Relaxed structures: InGaAl2Sb4

Films of InGaAl2Sb4 with (010) faces were cut to different thicknesses. Each has the bulk's composition, and bare surfaces. Indices refer to the conventional cell of the ordered crystal (Cm). On the hexagonal axes of the simpler crystal in which Ga and In aren't told apart, (010) is of the type {11-20}. The in-plane lattice was held at the bulk's, and all atoms relaxed.

InGaAl2Sb4 (Cm), relaxed in r2SCAN (VASP):
{"group": "Cm", "cell": {"a": 14.665, "b": 4.427, "c": 7.676, "beta": 99.98}, "sites": [["Al", "2a", 0.0013, 0, 0.0048], ["Al", "2a", 0.4976, 0, 0.4952], ["Ga", "2a", 0.2499, 0.5, 0.2497], ["In", "2a", 0.2508, 0, 0.7508], ["Sb", "2a", 0.1824, 0.5, 0.547], ["Sb", "2a", 0.1866, 0, 0.0752], ["Sb", "2a", 0.4346, 0.5, 0.3116], ["Sb", "2a", 0.4466, 0, 0.8156]]}

The (010) surface of InGaAl2Sb4 (Cm), 4.4 Å film, relaxed in r2SCAN (VASP):
16
Lattice="7.6765 0.0019 0 -2.5456 14.4427 0 0 0 15.2072" pbc="T T F"
Sb 1.504 0.903 6.142
Sb 6.483 4.736 6.162
Sb 1.573 11.88 6.169
Sb 4.056 8.318 6.369
Al 1.133 14.274 7.242
In 1.068 3.455 7.262
Al 6.188 7.08 7.386
Ga 3.639 10.744 7.362
Ga 4.912 3.522 7.845
Al 4.915 14.302 7.821
In -0.205 10.676 7.945
Al 2.406 7.052 7.965
Sb 5.329 1.097 8.838
Sb 2.846 4.659 9.039
Sb 5.21 11.957 9.045
Sb 0.231 8.124 9.065

The (010) surface of InGaAl2Sb4 (Cm), 6.6 Å film, relaxed in r2SCAN (VASP):
24
Lattice="7.6765 0.0019 0 -2.5456 14.4427 0 0 0 17.4143" pbc="T T F"
Sb 1.384 11.78 6.148
Sb 6.21 4.528 6.247
Sb 1.289 0.722 6.261
Sb 3.822 8.163 6.286
In 1.073 3.466 6.856
Ga 3.657 10.717 6.944
Al 6.149 7.08 6.987
Al 1.15 14.292 6.979
Al 0.244 0.161 8.707
Sb 5.341 1.075 8.707
Ga 5.338 3.802 8.707
Sb 2.82 4.71 8.707
Al 2.849 7.407 8.707
Sb 0.222 8.149 8.707
In 0.28 11.02 8.707
Sb 5.239 11.907 8.707
Al 6.149 7.08 10.427
Al 1.15 14.292 10.435
Ga 3.657 10.717 10.47
In 1.073 3.466 10.558
Sb 3.822 8.163 11.128
Sb 1.289 0.722 11.153
Sb 6.21 4.528 11.168
Sb 1.384 11.78 11.267

The (010) surface of InGaAl2Sb4 (Cm), 8.8 Å film, relaxed in r2SCAN (VASP):
32
Lattice="7.6765 0.0019 0 -2.5456 14.4427 0 0 0 19.6215" pbc="T T F"
Sb 1.4 11.786 6.073
Sb 1.268 0.713 6.247
Sb 6.22 4.527 6.184
Sb 3.831 8.174 6.278
In 1.011 3.425 6.981
Al 6.1 7.029 7.08
Ga 3.593 10.694 7.054
Al 1.083 14.236 7.058
Ga 5.253 3.715 8.543
In 0.159 10.94 8.502
Al 0.127 0.091 8.6
Al 2.756 7.352 8.601
Sb 5.259 1.028 8.759
Sb 2.777 4.67 8.766
Sb 0.16 8.104 8.768
Sb 5.161 11.853 8.822
Sb 6.433 4.631 10.799
Sb 1.432 0.883 10.854
Sb 3.987 8.25 10.862
Sb 1.504 11.891 10.855
Al 4.029 0.131 11.021
Al -1.145 7.312 11.021
In 1.431 3.719 11.119
Ga 3.98 10.937 11.079
Al 4.828 14.25 12.542
Ga 4.866 3.472 12.567
Al 2.356 7.014 12.563
In -0.262 10.647 12.641
Sb 5.104 0.952 13.343
Sb -0.005 7.935 13.374
Sb 4.947 11.748 13.438
Sb 2.673 4.565 13.548

The (010) surface of InGaAl2Sb4 (Cm), 11.0 Å film, relaxed in r2SCAN (VASP):
40
Lattice="7.6765 0.0019 0 -2.5456 14.4427 0 0 0 21.8287" pbc="T T F"
Sb 1.357 11.763 6.094
Sb 6.17 4.492 6.24
Sb 1.237 0.676 6.272
Sb 3.788 8.144 6.297
In 0.987 3.398 6.923
Ga 3.569 10.676 7.012
Al 1.069 14.224 7.046
Al 6.069 7.012 7.063
Al 0.116 0.077 8.646
Ga 5.239 3.713 8.634
Al 2.731 7.34 8.638
In 0.155 10.933 8.557
Sb 5.255 1.026 8.726
Sb 2.764 4.664 8.662
Sb 0.142 8.096 8.722
Sb 5.156 11.844 8.741
Al 3.979 0.1 10.914
Sb 1.378 0.84 10.914
In 1.37 3.679 10.914
Sb 6.369 4.596 10.914
Al -1.207 7.29 10.914
Sb 3.923 8.211 10.914
Ga 3.945 10.888 10.914
Sb 1.468 11.856 10.914
Sb 5.255 1.026 13.103
Sb 0.142 8.096 13.107
Sb 5.156 11.844 13.088
Al 0.116 0.077 13.183
Ga 5.239 3.713 13.195
Sb 2.764 4.664 13.167
Al 2.731 7.34 13.19
In 0.155 10.933 13.272
Al 6.069 7.012 14.765
Ga 3.569 10.676 14.817
Al 1.069 14.224 14.783
In 0.987 3.398 14.905
Sb 3.788 8.144 15.532
Sb 1.237 0.676 15.556
Sb 6.17 4.492 15.588
Sb 1.357 11.763 15.735
